Computed properties of Pd8Au3 (C2/m)

The starting structure is a calculated one from the Alexandria database (agm005536494).

Method
Our DFT code relaxed the cell in r2SCAN, with our DFT code's soft PAW datasets, plane waves to 500 eV, Gaussian smearing of 0.1 eV. That geometry also served for the hybrid HSE06 (our DFT code). A copy was also relaxed with PBEsol (our DFT code) and the machine-learned potential MACE-MPA-0.

Computing times, on virtual CPUs of a shared Intel Xeon server
Method | k-points | One run
r2SCAN (our DFT code) | 9×9×3 | 2.7 min on 2 CPUs
r2SCAN (VASP) | 9×9×3 | not given
PBEsol (our DFT code) | 9×9×3 | 2.4 min on 2 CPUs
HSE06 (our DFT code) | 9×9×3 | 2.5 min on 12 CPUs
MACE-MPA-0 | n/a | 1 s on 1 CPU
One run is the wall time to compute the 11-atom cell from scratch, at fixed geometry with those k-points, plus any analysis of its bands, orbitals and charges, which differs between methods.

HSE06 tends to make a metal's bands too wide and its moments too large, so a GGA is often nearer to measurement. The density of states is a broadened average over interpolated bands, and can be 20% or more from the value at the Fermi level itself.

Structure
The crystal is monoclinic (C2/m). Its primitive cell in extended XYZ format, in Å:
11
Lattice="4.4505 -1.9753 -0.0043 4.4505 1.9753 -0.0043 -2.626 0 9.77" pbc="T T T"
Pd 0.907 0 2.65
Pd 5.368 0 7.111
Pd 0.036 0 8.883
Pd 6.239 0 0.878
Pd 1.792 0 5.337
Pd 4.483 0 4.425
Pd 3.573 0 1.768
Pd 2.702 0 7.993
Au 0 0 0
Au -0.859 0 6.229
Au 7.134 0 3.532

Properties
Method | Formation energy (eV/atom) | Volume per atom (Å³) | Bulk modulus (GPa) | Density of states within 0.4 eV of E_F (states/eV per atom)
r2SCAN | −0.063 | 15.61 | n/a | 1.37
HSE06 | n/a | n/a | n/a | 1.02
PBEsol | −0.047 | 15.19 | n/a | 1.43
MACE-MPA-0 | −0.050 | 16.22 | 145 | n/a

It has no band gap in r2SCAN, and the states at the Fermi level are mainly Pd d. It has none in HSE06 either.

Experiment
A sample of this composition has been made, with a cell that fits Fm-3m (Leibner et al., 2018).

Stability
At 0 K, MACE-MPA-0 finds no imaginary vibration in a supercell of 44 atoms.